Relaxed structures: Cd2Zn2Se3Te

In Cd2Zn2Se3Te, one Se atom in 12 (site 5 of 6) was replaced by P, As or I. All runs used one cell of 32 atoms, in which the atoms and the lattice relaxed.

Cd2Zn2Se3Te (Pm), relaxed in r2SCAN:
{"group": "Pm", "cell": {"a": 7.343, "b": 4.234, "c": 13.962, "beta": 90.24}, "sites": [["Cd", "1a", 0.1654, 0, 0.5], ["Cd", "1a", 0.1843, 0, 0.0047], ["Cd", "1a", 0.8295, 0, 0.2663], ["Cd", "1b", 0.6502, 0.5, 0.9819], ["Se", "1a", 0.1845, 0, 0.3099], ["Se", "1a", 0.8171, 0, 0.5601], ["Se", "1b", 0.3419, 0.5, 0.0795], ["Se", "1b", 0.3458, 0.5, 0.5639], ["Se", "1b", 0.6493, 0.5, 0.3296], ["Se", "1b", 0.6671, 0.5, 0.7927], ["Te", "1a", 0.168, 0, 0.8021], ["Te", "1a", 0.8289, 0, 0.0665], ["Zn", "1a", 0.8222, 0, 0.7377], ["Zn", "1b", 0.3396, 0.5, 0.2574], ["Zn", "1b", 0.3457, 0.5, 0.7388], ["Zn", "1b", 0.6607, 0.5, 0.5056]]}

Cd2Zn2Se3Te (Pm), relaxed in PBEsol:
{"group": "Pm", "cell": {"a": 7.285, "b": 4.202, "c": 13.851, "beta": 90.2}, "sites": [["Cd", "1a", 0.1651, 0, 0.4997], ["Cd", "1a", 0.1846, 0, 0.0045], ["Cd", "1a", 0.8295, 0, 0.2661], ["Cd", "1b", 0.651, 0.5, 0.9819], ["Se", "1a", 0.1841, 0, 0.3096], ["Se", "1a", 0.8175, 0, 0.5601], ["Se", "1b", 0.3423, 0.5, 0.079], ["Se", "1b", 0.345, 0.5, 0.5638], ["Se", "1b", 0.6497, 0.5, 0.3294], ["Se", "1b", 0.6668, 0.5, 0.7929], ["Te", "1a", 0.1674, 0, 0.8025], ["Te", "1a", 0.8293, 0, 0.0665], ["Zn", "1a", 0.8221, 0, 0.7382], ["Zn", "1b", 0.3395, 0.5, 0.2573], ["Zn", "1b", 0.3449, 0.5, 0.7392], ["Zn", "1b", 0.6611, 0.5, 0.5059]]}

Cd2Zn2Se3Te (Pm), relaxed in HSE06:
{"group": "Pm", "cell": {"a": 7.374, "b": 4.253, "c": 13.993, "beta": 90.16}, "sites": [["Cd", "1a", 0.1662, 0, 0.5003], ["Cd", "1a", 0.1835, 0, 0.0048], ["Cd", "1a", 0.8297, 0, 0.2661], ["Cd", "1b", 0.6514, 0.5, 0.9832], ["Se", "1a", 0.1833, 0, 0.3102], ["Se", "1a", 0.8184, 0, 0.5599], ["Se", "1b", 0.3412, 0.5, 0.0781], ["Se", "1b", 0.3451, 0.5, 0.5635], ["Se", "1b", 0.6504, 0.5, 0.3285], ["Se", "1b", 0.6667, 0.5, 0.7939], ["Te", "1a", 0.1675, 0, 0.8024], ["Te", "1a", 0.8292, 0, 0.0664], ["Zn", "1a", 0.8218, 0, 0.7382], ["Zn", "1b", 0.3391, 0.5, 0.257], ["Zn", "1b", 0.3456, 0.5, 0.7391], ["Zn", "1b", 0.6611, 0.5, 0.5053]]}

P substituting for Se (site 5 of 6) in Cd2Zn2Se3Te (Pm), 1 in 12, spin-polarized, relaxed in r2SCAN:
32
Lattice="0 -8.4238 0 7.2897 -4.2119 -0.0068 -0.0128 4.2119 13.989" pbc="T T T"
Cd 2.546 -6.318 0.217
Cd 2.729 -2.106 0.272
Te 6.072 -8.421 2.745
Te 6.072 -4.214 2.745
Se 2.428 -6.318 2.866
Se 2.432 -2.106 2.89
Zn 4.771 -6.318 3.644
Zn 1.296 -4.216 3.665
Zn 4.782 -2.106 3.662
Zn 1.296 0.004 3.665
Se 4.767 -6.318 6.08
Se 1.33 -4.212 6.143
Se 4.768 -2.106 6.096
Se 1.33 0 6.143
Zn 2.468 -6.318 6.916
Zn 2.464 -2.106 6.921
Cd 6.078 -8.421 7.003
Cd 6.078 -4.215 7.003
Se 2.553 -6.318 9.371
Se 2.538 -2.106 9.382
Se 5.917 -8.414 9.648
Se 5.917 -4.221 9.648
Cd 1.214 -4.222 10.255
Cd 1.214 0.01 10.255
Zn 4.812 -2.106 10.382
Zn 4.774 -6.318 10.516
P 4.798 -6.318 12.854
Se 4.812 -2.106 12.879
Te 1.223 -4.262 13.065
Te 1.223 0.05 13.065
Cd 5.856 -4.31 13.903
Cd 5.856 0.098 13.903

P substituting for Se (site 5 of 6) in Cd2Zn2Se3Te (Pm), 1 in 12, spin-polarized, relaxed in PBEsol:
32
Lattice="0 -8.3561 0 7.2296 -4.1781 -0.0033 -0.0061 4.1781 13.8793" pbc="T T T"
Cd 2.512 -6.267 0.203
Cd 2.715 -2.089 0.274
Te 6.028 -8.353 2.72
Te 6.028 -4.181 2.72
Se 2.411 -6.267 2.833
Se 2.416 -2.089 2.866
Zn 4.736 -6.267 3.611
Zn 1.29 -4.184 3.629
Zn 4.751 -2.089 3.633
Zn 1.29 0.006 3.629
Se 4.735 -6.267 6.034
Se 1.32 -4.178 6.093
Se 4.737 -2.089 6.053
Se 1.32 0 6.093
Zn 2.447 -6.267 6.861
Zn 2.444 -2.089 6.868
Cd 6.033 -8.353 6.953
Cd 6.033 -4.182 6.953
Se 2.532 -6.267 9.302
Se 2.517 -2.089 9.316
Se 5.873 -8.345 9.577
Se 5.873 -4.189 9.577
Cd 1.207 -4.188 10.184
Cd 1.207 0.01 10.184
Zn 4.776 -2.089 10.309
Zn 4.739 -6.267 10.432
P 4.768 -6.267 12.757
Se 4.779 -2.089 12.789
Te 1.215 -4.239 12.965
Te 1.215 0.061 12.965
Cd 5.812 -4.278 13.803
Cd 5.812 0.1 13.803

As substituting for Se (site 5 of 6) in Cd2Zn2Se3Te (Pm), 1 in 12, spin-polarized, relaxed in r2SCAN:
32
Lattice="0 -8.4627 0 7.2768 -4.2314 -0.0085 -0.0159 4.2314 14.0433" pbc="T T T"
Cd 2.533 -6.347 0.218
Cd 2.666 -2.116 0.318
Te 6.057 -8.455 2.775
Te 6.057 -4.239 2.775
Se 2.419 -6.347 2.878
Se 2.414 -2.116 2.928
Zn 4.758 -6.347 3.674
Zn 1.295 -4.242 3.691
Zn 4.772 -2.116 3.673
Zn 1.295 0.011 3.691
Se 4.763 -6.347 6.112
Se 4.763 -2.116 6.111
Se 1.336 -4.231 6.167
Se 1.336 0 6.167
Zn 2.459 -6.347 6.936
Zn 2.463 -2.116 6.948
Cd 6.069 -8.466 7.016
Cd 6.069 -4.228 7.016
Se 2.523 -6.347 9.39
Se 2.528 -2.116 9.413
Se 5.91 -8.465 9.662
Se 5.91 -4.23 9.662
Cd 1.215 -4.237 10.3
Cd 1.215 0.005 10.3
Zn 4.801 -2.116 10.418
Zn 4.769 -6.347 10.451
As 4.79 -6.347 12.882
Se 4.794 -2.116 12.918
Te 1.229 -4.278 13.113
Te 1.229 0.046 13.113
Cd 5.861 -4.276 13.991
Cd 5.861 0.044 13.991

As substituting for Se (site 5 of 6) in Cd2Zn2Se3Te (Pm), 1 in 12, spin-polarized, relaxed in PBEsol:
32
Lattice="0 -8.3966 0 7.2157 -4.1983 -0.0049 -0.009 4.1983 13.9363" pbc="T T T"
Cd 2.5 -6.297 0.211
Cd 2.653 -2.099 0.32
Te 6.009 -8.389 2.751
Se 2.4 -6.297 2.848
Te 6.009 -4.206 2.751
Se 2.395 -2.099 2.906
Zn 4.721 -6.297 3.644
Zn 4.738 -2.099 3.642
Zn 1.285 -4.211 3.656
Zn 1.285 0.013 3.656
Se 4.731 -6.297 6.069
Se 1.325 -4.198 6.119
Se 4.731 -2.099 6.067
Se 1.325 -0.001 6.119
Zn 2.437 -6.297 6.882
Zn 2.442 -2.099 6.896
Cd 6.023 -8.401 6.968
Cd 6.023 -4.194 6.968
Se 2.501 -6.297 9.322
Se 2.507 -2.099 9.348
Se 5.865 -8.398 9.594
Se 5.865 -4.197 9.594
Cd 1.207 -4.204 10.229
Cd 1.207 0.005 10.229
Zn 4.763 -2.099 10.348
Zn 4.733 -6.297 10.368
As 4.763 -6.297 12.785
Se 4.76 -2.099 12.832
Te 1.226 -4.254 13.013
Te 1.226 0.056 13.013
Cd 5.822 -4.242 13.893
Cd 5.822 0.044 13.893

I substituting for Se (site 5 of 6) in Cd2Zn2Se3Te (Pm), 1 in 12, relaxed in r2SCAN:
32
Lattice="0 -8.5489 0 7.3998 -4.2744 -0.0239 -0.0452 4.2744 14.126" pbc="T T T"
Cd 6.15 -8.313 0.073
Cd 6.15 -4.51 0.073
Cd 2.603 -6.412 0.337
Cd 2.313 -2.137 0.369
Te 6.146 -8.538 2.862
Te 6.146 -4.285 2.862
Se 2.451 -6.412 2.969
Se 2.426 -2.137 2.974
Zn 4.806 -6.412 3.748
Zn 4.803 -2.137 3.675
Zn 1.325 -4.287 3.756
Zn 1.325 0.012 3.756
Se 4.8 -2.137 6.125
Se 4.813 -6.412 6.19
Se 1.346 -4.272 6.233
Se 1.346 -0.002 6.233
Zn 2.46 -6.412 6.949
Cd 6.169 -8.574 6.975
Cd 6.169 -4.25 6.975
Zn 2.482 -2.137 6.972
Se 2.531 -6.412 9.435
Se 2.573 -2.137 9.461
Se 6.024 -8.58 9.669
Se 6.024 -4.243 9.669
Zn 4.91 -6.412 9.967
Cd 1.23 -4.26 10.306
Cd 1.23 -0.015 10.306
Zn 4.857 -2.137 10.423
I 4.841 -6.412 12.98
Se 4.787 -2.137 12.971
Te 1.239 -4.23 13.157
Te 1.239 -0.044 13.157

I substituting for Se (site 5 of 6) in Cd2Zn2Se3Te (Pm), 1 in 12, relaxed in PBEsol:
32
Lattice="0 -8.4864 0 7.3388 -4.2432 -0.0222 -0.0421 4.2432 13.9901" pbc="T T T"
Cd 6.096 -8.259 0.064
Cd 6.096 -4.471 0.064
Cd 2.572 -6.365 0.344
Cd 2.291 -2.122 0.353
Te 6.099 -8.475 2.829
Te 6.099 -4.255 2.829
Se 2.433 -6.365 2.946
Se 2.406 -2.122 2.938
Zn 4.77 -2.122 3.627
Zn 4.776 -6.365 3.708
Zn 1.312 -4.252 3.708
Zn 1.312 0.009 3.708
Se 4.782 -6.365 6.138
Se 4.77 -2.122 6.066
Se 1.332 -4.241 6.174
Se 1.332 -0.003 6.174
Cd 6.119 -8.511 6.917
Zn 2.44 -6.365 6.882
Cd 6.119 -4.219 6.917
Zn 2.461 -2.122 6.898
Se 2.508 -6.365 9.353
Se 2.552 -2.122 9.372
Se 5.982 -8.521 9.587
Se 5.982 -4.209 9.587
Zn 4.873 -6.365 9.909
Cd 1.225 -4.229 10.208
Cd 1.225 -0.015 10.208
Zn 4.821 -2.122 10.327
I 4.798 -6.365 12.85
Se 4.738 -2.122 12.855
Te 1.232 -4.192 13.027
Te 1.232 -0.051 13.027

I substituting for Se (site 5 of 6) in Cd2Zn2Se3Te (Pm), 1 in 12, relaxed in HSE06:
32
Lattice="0 -8.584 0 7.4305 -4.292 -0.0192 -0.0362 4.292 14.197" pbc="T T T"
Cd 6.18 -8.355 0.071
Cd 6.18 -4.521 0.071
Cd 2.599 -6.438 0.322
Cd 2.32 -2.146 0.361
Te 6.177 -8.573 2.865
Te 6.177 -4.303 2.865
Se 2.463 -6.438 2.964
Se 2.44 -2.146 2.973
Zn 4.829 -2.146 3.698
Zn 4.829 -6.438 3.763
Zn 1.329 -4.305 3.776
Zn 1.329 0.013 3.776
Se 4.844 -6.438 6.219
Se 4.834 -2.146 6.161
Se 1.346 -4.289 6.258
Se 1.346 -0.003 6.258
Cd 6.194 -8.607 7.025
Zn 2.476 -6.438 6.992
Cd 6.194 -4.269 7.025
Zn 2.499 -2.146 7.02
Se 2.54 -6.438 9.49
Se 2.583 -2.146 9.523
Se 6.068 -8.614 9.719
Se 6.068 -4.262 9.719
Zn 4.937 -6.438 10.015
Cd 1.244 -4.278 10.365
Cd 1.244 -0.014 10.365
Zn 4.887 -2.146 10.488
I 4.867 -6.438 13.073
Se 4.82 -2.146 13.07
Te 1.251 -4.252 13.228
Te 1.251 -0.04 13.228
